Tetragonal VW2Ge3Si3 from first principles

The starting structure is that of WSi2 (I4/mmm), with 1/2 of the Si replaced by Ge and 1/3 of the W replaced by V in one ordered arrangement.

The geometry is from r2SCAN (VASP, 500 eV cutoff) under symmetry constraints. Values from PBEsol (Quantum ESPRESSO), the machine-learned potential PET-OMat-S and optB88-vdW (VASP) follow a separate relaxation.

Computing times, on virtual CPUs of a shared Intel Xeon server
Method | k-points | One run
r2SCAN (VASP) | 9×9×9 | not given
PBEsol (Quantum ESPRESSO) | 9×9×9 | 3.1 min on 8 CPUs
optB88-vdW (VASP) | 9×9×9 | not given
MS2 (VASP) | 9×9×9 | not given
PET-OMat-S | n/a | under 1 s on 1 CPU
One run is the wall time to compute the 9-atom cell from scratch, at fixed geometry with those k-points, plus any analysis of its bands, orbitals and charges, which differs between methods.

The density of states is a broadened average over interpolated bands, and can be 20% or more from the value at the Fermi level itself.

The crystal is tetragonal (I4mm). Its primitive cell in POSCAR format:
VW2Ge3Si3
1.0
0 -3.2429 0
-3.2429 0 0
1.6214 -1.6214 -11.9788
Si V Ge W
3 1 3 2
Direct
0.8858 0.1142 0.2283
0.7778 0.2222 0.4444
0.1149 0.8851 0.7702
0.6665 0.3335 0.6669
0.2199 0.7801 0.5602
0.5582 0.4418 0.8836
0.4443 0.5557 0.1114
0.9998 0.0002 0.0005
0.3328 0.6672 0.3345

Method | Formation energy (eV/atom) | Volume per atom (Å³) | Bulk modulus (GPa) | Density of states at E_F (states/eV per atom)
r2SCAN | −0.117 | 14.00 | n/a | 0.28
PBEsol | −0.266 | 13.86 | n/a | 0.30
PET-OMat-S | −0.147 | 14.29 | 175 | n/a
optB88-vdW | −0.044 | 14.55 | n/a | 0.32

It has no band gap in r2SCAN, and the states at the Fermi level are mainly V d and W d.

At 0 K, PET-OMat-S finds no imaginary vibration in a supercell of 36 atoms.